TiGe3O6 (P4/mmm)

This crystal was modelled from TiPb3O6 (P4/mmm; itself made from BaTiO3 by substitution) by replacing Pb by Ge.

Structure relaxed by PBEsol in the program VASP. Also run on that structure: rSCAN (VASP). Relaxed separately: the machine-learned potential SevenNet-l3i5.

Computing times, on virtual CPUs of a shared server
Method | k-points | One run
PBEsol (VASP) | 7×7×3 | 56 s on 1 CPU
rSCAN (VASP) | 7×7×3 | 2.9 min on 1 CPU
SevenNet-l3i5 | n/a | 1 s on 1 CPU
One run is the wall time to compute the 10-atom cell from scratch, at fixed geometry with those k-points, plus any analysis of its bands, orbitals and charges, which differs between methods.

A machine-learned potential finds that this structure, once disturbed, distorts and gains at least 229 meV per atom.

The crystal is tetragonal, P4/mmm (No. 123), with a = 3.808 Å, c = 7.506 Å. Its sites are O 2g (0, 0, 0.257), 2f (0, 1/2, 0), 2e (0, 1/2, 1/2); Ti 1a (0, 0, 0); Ge 2h (1/2, 1/2, 0.257), 1b (0, 0, 1/2). Ti has 6 O at 1.90 to 1.93 Å.

Method | Band gap (eV) | Formation energy (eV/atom) | Volume per atom (Å³) | Harmonic-mean electron mass (m_e)
PBEsol | 1.83 | −1.672 | 10.88 | 0.270
SevenNet-l3i5 | n/a | −1.505 | 11.31 | n/a
rSCAN | 2.31 | n/a | n/a | n/a

In PBEsol the valence edge is mainly O p; the conduction edge is mainly Ge p and Ge s.

At 0 K, PBEsol finds a vibration that is very soft or unstable.